RbNi4Sn6 (Fddd)

The starting structure is that of KAu4Sn6 (Fddd), with Au replaced by Ni, and K replaced by Rb.

VASP relaxed the atoms and the lattice in PBE, with PBE PAW potentials (Ni_pv, Rb_sv, Sn_d), a 520 eV cutoff, Gaussian smearing of 0.1 eV and 4×4×4 k-points along the computed cell's own vectors. The spins are collinear and spin–orbit coupling is left out, so no moment has an orbital part. An atom's moment is the part within a sphere round it, so the atoms' moments needn't add up to the cell's.

Computing times, on virtual CPUs of a shared Intel Xeon server
Method | k-points | Work | Runs | Total CPU time
PBE (VASP) | 4×4×4 | 1 cell of 22 atoms, relaxed | 4 | 6.4 h
A total includes any relaxation, mostly from another method's geometry, and further runs for band edges, spin states, other properties or references, whose cells and meshes can differ.

The PBE formation energy is against the pure elements, each relaxed by the same method, and has no fitted corrections. In a test on known compounds, such values lay typically 0.05 eV per atom from measured enthalpies, and over 0.18 in one case of ten. It doesn't show whether the crystal is stable against other compounds.

Net spin moment of the 22-atom cell: PBE gives 0.00 μB
Formation energy: PBE gives −0.109 eV/atom
Volume: PBE gives 20.95 Å³ per atom

In PBE the state given has no atom with a moment of 0.1 μB or more, and no gap or one of under 0.1 eV. Its spins started with sizes of 1.5 μB on Ni. The crystal was first relaxed from a start with parallel spins, and two other patterns of signs were then tried at that geometry. Both ended with much the same moments as the first. An order that wasn't tried may lie lower. The relaxation kept the symmetry of the atoms and their starting spins. Any distortions of under 0.02 Å were then averaged out.

The crystal is orthorhombic (Fddd). Its 22-atom cell in fractional coordinates:
a, b, c = 6.361, 6.361, 12.264 Å; α, β, γ = 102.42°, 77.58°, 80.18°
Ni 0.8125 0.1875 0.3751
Ni 0.9408 0.5592 0.1183
Ni 0.3092 0.6908 0.3817
Ni 0.5592 0.9408 0.8817
Ni 0.0625 0.4375 0.8751
Ni 0.1875 0.8125 0.6249
Ni 0.6908 0.3092 0.6183
Ni 0.4375 0.0625 0.1249
Rb 0 0 0
Rb 0.25 0.25 0.5
Sn 0.8761 0.6311 0.7318
Sn 0.6512 0.6512 0
Sn 0.6311 0.8761 0.2682
Sn 0.858 0.1493 0.7682
Sn 0.3739 0.6189 0.7682
Sn 0.9012 0.9012 0.5
Sn 0.1493 0.858 0.2318
Sn 0.392 0.1007 0.7318
Sn 0.5988 0.5988 0.5
Sn 0.3488 0.3488 0
Sn 0.1007 0.392 0.2682
Sn 0.6189 0.3739 0.2318

Spin moments in μB, in the same order of atoms:
PBE: 0.00 0.00 0.00 0.00 0.00 0.00 0.00 0.00 0.00 0.00 0.00 0.00 0.00 0.00 0.00 0.00 0.00 0.00 0.00 0.00 0.00 0.00